Relaxed structures: Au4ZnGe

Films of Au4ZnGe were cut with (010) or (100) faces. Each has the bulk's composition, and bare surfaces. Indices refer to the conventional cell of the ordered crystal (Fddd). The in-plane lattice was held at the bulk's, and all atoms relaxed.

The (010) surface of Au4ZnGe (Fddd), 11.3 Å film, relaxed in PBEsol:
30
Lattice="6.259 0 0 -3.1295 7.346 0 0 0 22.0689" pbc="T T F"
Ge -1.565 3.673 6.444
Au 0.042 1.423 6.47
Au 3.023 1.468 6.485
Zn 1.565 3.673 6.49
Au 0.107 5.878 6.485
Au 3.088 5.923 6.47
Zn 0 0 8.749
Au 4.686 2.273 8.734
Au -1.557 5.073 8.734
Ge 3.13 0 8.765
Au 1.502 2.252 8.799
Au 1.627 5.094 8.799
Au -0.075 1.422 11.016
Zn -1.565 3.673 11.034
Ge 1.565 3.673 11.034
Au 3.205 5.924 11.016
Au 3.205 1.422 11.053
Au -0.075 5.924 11.053
Ge 0 0 13.303
Zn 3.13 0 13.32
Au 1.627 2.252 13.269
Au 4.703 2.273 13.335
Au -1.573 5.073 13.335
Au 1.502 5.094 13.269
Au 3.088 1.423 15.599
Au 0.107 1.468 15.583
Ge -1.565 3.673 15.625
Zn 1.565 3.673 15.579
Au 0.042 5.923 15.599
Au 3.023 5.878 15.583

The (100) surface of Au4ZnGe (Fddd), 9.4 Å film, relaxed in PBEsol:
36
Lattice="8.6297 0.0039 0 -3.8803 7.7081 0 0 0 20.8717" pbc="T T F"
Zn 4.315 0.002 6.539
Au 4.323 2.639 6.708
Ge -1.94 3.854 6.707
Au 0.426 5.073 6.708
Au 6.606 1.226 6.779
Au -1.856 6.486 6.779
Zn 0 0 7.927
Au 2.342 1.212 8.02
Ge 2.375 3.856 7.976
Au 2.407 6.5 8.02
Au -0.041 2.674 8.138
Au 4.79 5.038 8.138
Ge 4.315 0.002 9.653
Au 6.733 1.17 9.695
Au 4.326 2.656 9.722
Zn -1.94 3.854 9.729
Au 0.423 5.056 9.722
Au -1.983 6.542 9.695
Au 0.012 2.654 11.149
Zn 2.375 3.856 11.143
Au 4.738 5.058 11.149
Ge 0 0 11.218
Au 2.418 1.169 11.176
Au 2.332 6.543 11.176
Au 4.274 2.676 12.733
Au 0.475 5.036 12.733
Zn 4.315 0.002 12.945
Au 6.657 1.214 12.851
Ge -1.94 3.854 12.896
Au -1.908 6.498 12.851
Au 2.291 1.224 14.093
Au 2.458 6.488 14.093
Au 0.008 2.637 14.164
Ge 2.375 3.856 14.165
Au 4.741 5.075 14.164
Zn 0 0 14.332
